Relaxed structures: Cu9In4

Hydrostatic pressure was applied to Cu9In4. The atoms and the lattice relaxed at each pressure.

Cu9In4 (P-43m), relaxed in PBEsol:
{"group": "P-43m", "cell": {"a": 9.047}, "sites": [["Cu", "4e", 0.1659, 0.1659, 0.8341], ["Cu", "4e", 0.3305, 0.3305, 0.3305], ["Cu", "4e", 0.4021, 0.4021, 0.5979], ["Cu", "6f", 0, 0, 0.3578], ["Cu", "6g", 0.1469, 0.5, 0.5], ["Cu", "12i", 0.0287, 0.3254, 0.3254], ["In", "4e", 0.1326, 0.1326, 0.1326], ["In", "12i", 0.1918, 0.1918, 0.5359]]}

Cu9In4 (P-43m), relaxed in r2SCAN:
{"group": "P-43m", "cell": {"a": 9.094}, "sites": [["Cu", "4e", 0.1656, 0.1656, 0.8344], ["Cu", "4e", 0.3306, 0.3306, 0.3306], ["Cu", "4e", 0.4024, 0.4024, 0.5976], ["Cu", "6f", 0, 0, 0.3575], ["Cu", "6g", 0.1477, 0.5, 0.5], ["Cu", "12i", 0.0285, 0.3261, 0.3261], ["In", "4e", 0.1333, 0.1333, 0.1333], ["In", "12i", 0.1919, 0.1919, 0.536]]}

Cu9In4 (P-43m), at 2.5 GPa, relaxed in PBEsol (doubtful):
{"group": "P-43m", "cell": {"a": 8.99}, "sites": [["Cu", "4e", 0.1659, 0.1659, 0.8341], ["Cu", "4e", 0.3302, 0.3302, 0.3302], ["Cu", "4e", 0.4018, 0.4018, 0.5982], ["Cu", "6f", 0, 0, 0.3578], ["Cu", "6g", 0.1468, 0.5, 0.5], ["Cu", "12i", 0.0287, 0.3252, 0.3252], ["In", "4e", 0.1325, 0.1325, 0.1325], ["In", "12i", 0.1917, 0.1917, 0.5359]]}

Cu9In4 (P-43m), at 2.5 GPa, relaxed in r2SCAN:
{"group": "P-43m", "cell": {"a": 9.034}, "sites": [["Cu", "4e", 0.1657, 0.1657, 0.8343], ["Cu", "4e", 0.3302, 0.3302, 0.3302], ["Cu", "4e", 0.4021, 0.4021, 0.5979], ["Cu", "6f", 0, 0, 0.3576], ["Cu", "6g", 0.1475, 0.5, 0.5], ["Cu", "12i", 0.0287, 0.3257, 0.3257], ["In", "4e", 0.1329, 0.1329, 0.1329], ["In", "12i", 0.1918, 0.1918, 0.5361]]}

Cu9In4 (P-43m), at 5 GPa, relaxed in PBEsol:
{"group": "P-43m", "cell": {"a": 8.938}, "sites": [["Cu", "4e", 0.166, 0.166, 0.834], ["Cu", "4e", 0.3298, 0.3298, 0.3298], ["Cu", "4e", 0.4016, 0.4016, 0.5984], ["Cu", "6f", 0, 0, 0.3578], ["Cu", "6g", 0.1468, 0.5, 0.5], ["Cu", "12i", 0.0288, 0.325, 0.325], ["In", "4e", 0.1322, 0.1322, 0.1322], ["In", "12i", 0.1916, 0.1916, 0.5359]]}

Cu9In4 (P-43m), at 5 GPa, relaxed in r2SCAN:
{"group": "P-43m", "cell": {"a": 8.98}, "sites": [["Cu", "4e", 0.1657, 0.1657, 0.8343], ["Cu", "4e", 0.3299, 0.3299, 0.3299], ["Cu", "4e", 0.4019, 0.4019, 0.5981], ["Cu", "6f", 0, 0, 0.3577], ["Cu", "6g", 0.1474, 0.5, 0.5], ["Cu", "12i", 0.0288, 0.3255, 0.3255], ["In", "4e", 0.1326, 0.1326, 0.1326], ["In", "12i", 0.1917, 0.1917, 0.5361]]}

Cu9In4 (P-43m), at 7.5 GPa, relaxed in PBEsol:
{"group": "P-43m", "cell": {"a": 8.89}, "sites": [["Cu", "4e", 0.166, 0.166, 0.834], ["Cu", "4e", 0.3295, 0.3295, 0.3295], ["Cu", "4e", 0.4014, 0.4014, 0.5986], ["Cu", "6f", 0, 0, 0.3579], ["Cu", "6g", 0.1466, 0.5, 0.5], ["Cu", "12i", 0.0291, 0.3247, 0.3247], ["In", "4e", 0.1318, 0.1318, 0.1318], ["In", "12i", 0.1916, 0.1916, 0.536]]}

Cu9In4 (P-43m), at 7.5 GPa, relaxed in r2SCAN:
{"group": "P-43m", "cell": {"a": 8.931}, "sites": [["Cu", "4e", 0.1658, 0.1658, 0.8342], ["Cu", "4e", 0.3296, 0.3296, 0.3296], ["Cu", "4e", 0.4017, 0.4017, 0.5983], ["Cu", "6f", 0, 0, 0.3578], ["Cu", "6g", 0.1473, 0.5, 0.5], ["Cu", "12i", 0.0289, 0.3253, 0.3253], ["In", "4e", 0.1323, 0.1323, 0.1323], ["In", "12i", 0.1916, 0.1916, 0.5361]]}

Cu9In4 (P-43m), at 10 GPa, relaxed in PBEsol:
{"group": "P-43m", "cell": {"a": 8.846}, "sites": [["Cu", "4e", 0.1661, 0.1661, 0.8339], ["Cu", "4e", 0.3293, 0.3293, 0.3293], ["Cu", "4e", 0.4012, 0.4012, 0.5988], ["Cu", "6f", 0, 0, 0.358], ["Cu", "6g", 0.1466, 0.5, 0.5], ["Cu", "12i", 0.0291, 0.3246, 0.3246], ["In", "4e", 0.1315, 0.1315, 0.1315], ["In", "12i", 0.1915, 0.1915, 0.5361]]}

Cu9In4 (P-43m), at 10 GPa, relaxed in r2SCAN:
{"group": "P-43m", "cell": {"a": 8.886}, "sites": [["Cu", "4e", 0.1659, 0.1659, 0.8341], ["Cu", "4e", 0.3294, 0.3294, 0.3294], ["Cu", "4e", 0.4015, 0.4015, 0.5985], ["Cu", "6f", 0, 0, 0.3578], ["Cu", "6g", 0.1472, 0.5, 0.5], ["Cu", "12i", 0.029, 0.3251, 0.3251], ["In", "4e", 0.1321, 0.1321, 0.1321], ["In", "12i", 0.1916, 0.1916, 0.5362]]}

Cu9In4 (P-43m), at 10 GPa, relaxed in HSE06:
{"group": "P-43m", "cell": {"a": 8.947}, "sites": [["Cu", "4e", 0.1666, 0.1666, 0.8334], ["Cu", "4e", 0.328, 0.328, 0.328], ["Cu", "4e", 0.401, 0.401, 0.599], ["Cu", "6f", 0, 0, 0.3579], ["Cu", "6g", 0.1472, 0.5, 0.5], ["Cu", "12i", 0.0296, 0.324, 0.324], ["In", "4e", 0.1304, 0.1304, 0.1304], ["In", "12i", 0.1916, 0.1916, 0.5362]]}
